Relaxed structures: CuInPI

Biaxial strain was applied to CuInPI in the (100) plane. Positive strain is tensile. Indices refer to the conventional cell of the ordered crystal (I212121). The atoms and the rest of the lattice relaxed, so that the only stress is the imposed one.

CuInPI (I212121), -3% biaxial strain in the (100) plane, relaxed in PBEsol (VASP):
{"group": "I2_12_12_1", "cell": {"a": 5.83, "b": 5.969, "c": 11.82}, "sites": [["Cu", "4c", 0, 0.25, 0.598], ["I", "4a", 0.225, 0, 0.75], ["In", "4c", 0, 0.25, 0.0813], ["P", "4b", 0.25, 0.4533, 0.5]]}

CuInPI (I212121), -1.5% biaxial strain in the (100) plane, relaxed in PBEsol (VASP):
{"group": "I2_12_12_1", "cell": {"a": 5.857, "b": 5.92, "c": 12.003}, "sites": [["Cu", "4c", 0, 0.25, 0.1521], ["I", "4b", 0.25, 0.0236, 0], ["In", "4c", 0, 0.25, 0.6692], ["P", "4a", 0.201, 0.5, 0.25]]}

CuInPI (I212121), +1.5% biaxial strain in the (100) plane, relaxed in PBEsol (VASP):
{"group": "I2_12_12_1", "cell": {"a": 5.635, "b": 6.1, "c": 12.369}, "sites": [["Cu", "4c", 0, 0.25, 0.1533], ["I", "4b", 0.25, 0.0216, 0], ["In", "4c", 0, 0.25, 0.6697], ["P", "4a", 0.1966, 0.5, 0.25]]}

CuInPI (I212121), +3% biaxial strain in the (100) plane, relaxed in PBEsol (VASP):
{"group": "I2_12_12_1", "cell": {"a": 5.518, "b": 6.19, "c": 12.552}, "sites": [["Cu", "4c", 0, 0.25, 0.1542], ["I", "4b", 0.25, 0.0207, 0], ["In", "4c", 0, 0.25, 0.6698], ["P", "4a", 0.1943, 0.5, 0.25]]}

CuInPI (I212121), +3% biaxial strain in the (100) plane, other dimensions held, relaxed in PBEsol (VASP):
{"group": "I2_12_12_1", "cell": {"a": 5.746, "b": 6.19, "c": 12.552}, "sites": [["Cu", "4c", 0, 0.25, 0.1592], ["I", "4b", 0.25, 0.0216, 0], ["In", "4c", 0, 0.25, 0.6683], ["P", "4a", 0.2015, 0.5, 0.25]]}
